Relaxed structures: Ga3PSb2

One point defect at a time was put into Ga3PSb2: P vacancy; Ga vacancy (next to 4 Sb); Sb vacancy (site 2 of 2). The perfect cell has 24 atoms. Its lattice was held, and the atoms relaxed.

A neutral P vacancy in Ga3PSb2 (P3m1), 24-atom cell, relaxed in PBEsol (VASP):
{"group": "P3m1", "cell": {"a": 8.336, "c": 10.227}, "sites": [["Ga", "1a", 0, 0, 0.1215], ["Ga", "1b", "1/3", "2/3", 0.6783], ["Ga", "1c", "2/3", "1/3", 0.0203], ["Ga", "3d", 0.1683, 0.3367, 0.0431], ["Ga", "3d", 0.3249, 0.1625, 0.6631], ["Ga", "3d", 0.505, 0.01, 0.3263], ["P", "3d", 0.5002, 0.0004, 0.0944], ["Sb", "1b", "1/3", "2/3", 0.4187], ["Sb", "1c", "2/3", "1/3", 0.7533], ["Sb", "3d", 0.1644, 0.3287, 0.7778], ["Sb", "3d", 0.2858, 0.1429, 0.4034]]}

A neutral Ga vacancy (next to 4 Sb) in Ga3PSb2 (P3m1), 24-atom cell, relaxed in PBEsol (VASP):
{"group": "P3m1", "cell": {"a": 8.336, "c": 10.227}, "sites": [["Ga", "1b", "1/3", "2/3", 0.0201], ["Ga", "1c", "2/3", "1/3", 0.3078], ["Ga", "3d", 0.1582, 0.3164, 0.3159], ["Ga", "3d", 0.3309, 0.1654, 0.0095], ["Ga", "3d", 0.5062, 0.0125, 0.6722], ["P", "1c", "2/3", "1/3", 0.0759], ["P", "3d", 0.1654, 0.3308, 0.0848], ["Sb", "1a", 0, 0, 0.4475], ["Sb", "1b", "1/3", "2/3", 0.7578], ["Sb", "3d", 0.0021, 0.5011, 0.4111], ["Sb", "3d", 0.2831, 0.1415, 0.7483]]}

A neutral Sb vacancy (site 2 of 2) in Ga3PSb2 (P3m1), 24-atom cell, relaxed in PBEsol (VASP):
{"group": "P3m1", "cell": {"a": 8.336, "c": 10.227}, "sites": [["Ga", "1a", 0, 0, 0.6744], ["Ga", "1b", "1/3", "2/3", 0.0487], ["Ga", "1c", "2/3", "1/3", 0.3199], ["Ga", "3d", 0.0697, 0.5348, 0.6783], ["Ga", "3d", 0.1682, 0.3363, 0.3099], ["Ga", "3d", 0.3404, 0.1702, 0.0061], ["P", "1c", "2/3", "1/3", 0.0865], ["P", "3d", 0.1656, 0.3313, 0.0771], ["Sb", "1a", 0, 0, 0.409], ["Sb", "3d", 0.0041, 0.5021, 0.416], ["Sb", "3d", 0.3468, 0.1734, 0.7467]]}
